Relaxed structures: HfZrMoZn

Films of HfZrMoZn with (110) faces were cut to different thicknesses. Each has the bulk's composition, and bare surfaces. The in-plane lattice was held at the bulk's, and all atoms relaxed.

The (110) surface of HfZrMoZn (P4mm), 4.8 Å film, relaxed in r2SCAN:
8
Lattice="6.4047 0 0 0 4.7935 0 0 0 15.379" pbc="T T F"
Zr 3.374 2.397 6.483
Zn 1.677 0 6.588
Mo 4.863 0 6.633
Hf 6.362 2.397 6.575
Mo 4.863 2.397 8.746
Hf 6.362 0 8.804
Zn 1.677 2.397 8.791
Zr 3.374 0 8.896

The (110) surface of HfZrMoZn (P4mm), 4.8 Å film, relaxed in PBEsol:
8
Lattice="6.32 0 0 0 4.7531 0 0 0 15.379" pbc="T T F"
Zr 3.319 2.377 6.491
Zn 1.658 0 6.572
Hf 6.29 2.377 6.579
Mo 4.793 0 6.65
Mo 4.793 2.377 8.729
Hf 6.29 0 8.8
Zn 1.658 2.377 8.808
Zr 3.319 0 8.888

The (110) surface of HfZrMoZn (P4mm), 7.1 Å film, relaxed in r2SCAN:
12
Lattice="6.4047 0 0 0 4.7935 0 0 0 17.758" pbc="T T F"
Zn 1.631 0 6.501
Zr 3.359 2.397 6.47
Mo 4.898 0 6.591
Hf 6.396 2.397 6.593
Hf 0.004 0 8.879
Zr 3.296 0 8.879
Zn 1.692 2.397 8.879
Mo 4.863 2.397 8.879
Mo 4.898 0 11.167
Hf 6.396 2.397 11.165
Zn 1.631 0 11.257
Zr 3.359 2.397 11.288

The (110) surface of HfZrMoZn (P4mm), 7.1 Å film, relaxed in PBEsol:
12
Lattice="6.32 0 0 0 4.7531 0 0 0 17.758" pbc="T T F"
Zn 1.62 0 6.498
Zr 3.31 2.377 6.481
Mo 4.819 0 6.637
Hf 6.309 2.377 6.593
Hf 0.019 0 8.879
Zr 3.25 0 8.879
Zn 1.676 2.377 8.879
Mo 4.8 2.377 8.879
Mo 4.819 0 11.121
Hf 6.309 2.377 11.165
Zn 1.62 0 11.26
Zr 3.31 2.377 11.277

The (110) surface of HfZrMoZn (P4mm), 9.5 Å film, relaxed in r2SCAN:
16
Lattice="6.4047 0 0 0 4.7935 0 0 0 20.1371" pbc="T T F"
Zn 1.621 0 6.495
Zr 3.387 2.397 6.451
Mo 4.918 0 6.581
Hf 6.402 2.397 6.597
Zr 3.297 0 8.837
Hf 6.403 0 8.883
Zn 1.669 2.397 8.883
Mo 4.854 2.397 8.877
Zn 1.669 0 11.254
Mo 4.854 0 11.261
Zr 3.297 2.397 11.3
Hf 6.403 2.397 11.254
Hf 6.402 0 13.54
Zn 1.621 2.397 13.642
Mo 4.918 2.397 13.556
Zr 3.387 0 13.686

The (110) surface of HfZrMoZn (P4mm), 9.5 Å film, relaxed in PBEsol:
16
Lattice="6.32 0 0 0 4.7531 0 0 0 20.1371" pbc="T T F"
Zn 1.614 0 6.5
Zr 3.327 2.377 6.478
Mo 4.831 0 6.633
Hf 6.313 2.377 6.597
Hf 0.014 0 8.889
Zr 3.253 0 8.855
Zn 1.652 2.377 8.883
Mo 4.797 2.377 8.888
Mo 4.797 0 11.249
Hf 0.014 2.377 11.248
Zn 1.652 0 11.254
Zr 3.253 2.377 11.282
Hf 6.313 0 13.54
Mo 4.831 2.377 13.504
Zn 1.614 2.377 13.637
Zr 3.327 0 13.659

The (110) surface of HfZrMoZn (P4mm), 11.9 Å film, relaxed in r2SCAN:
20
Lattice="6.4047 0 0 0 4.7935 0 0 0 22.5161" pbc="T T F"
Zn 1.62 0 6.494
Zr 3.384 2.397 6.452
Mo 4.916 0 6.579
Hf 6.397 2.397 6.588
Zr 3.307 0 8.836
Hf 0.002 0 8.882
Zn 1.666 2.397 8.86
Mo 4.865 2.397 8.859
Zn 1.647 0 11.258
Mo 4.877 0 11.258
Hf 0.013 2.397 11.258
Zr 3.315 2.397 11.258
Hf 0.002 0 13.634
Zr 3.307 0 13.68
Zn 1.666 2.397 13.657
Mo 4.865 2.397 13.657
Mo 4.916 0 15.938
Hf 6.397 2.397 15.928
Zn 1.62 0 16.022
Zr 3.384 2.397 16.064

The (110) surface of HfZrMoZn (P4mm), 11.9 Å film, relaxed in PBEsol:
20
Lattice="6.32 0 0 0 4.7531 0 0 0 22.5161" pbc="T T F"
Zn 1.611 0 6.507
Zr 3.326 2.377 6.484
Mo 4.828 0 6.642
Hf 6.308 2.377 6.602
Hf 0.015 0 8.896
Zr 3.257 0 8.861
Zn 1.649 2.377 8.873
Mo 4.806 2.377 8.883
Zn 1.636 0 11.258
Mo 4.813 0 11.258
Hf 0.024 2.377 11.258
Zr 3.271 2.377 11.258
Hf 0.015 0 13.62
Zn 1.649 2.377 13.643
Mo 4.806 2.377 13.633
Zr 3.257 0 13.655
Mo 4.828 0 15.874
Hf 6.308 2.377 15.914
Zn 1.611 0 16.009
Zr 3.326 2.377 16.032
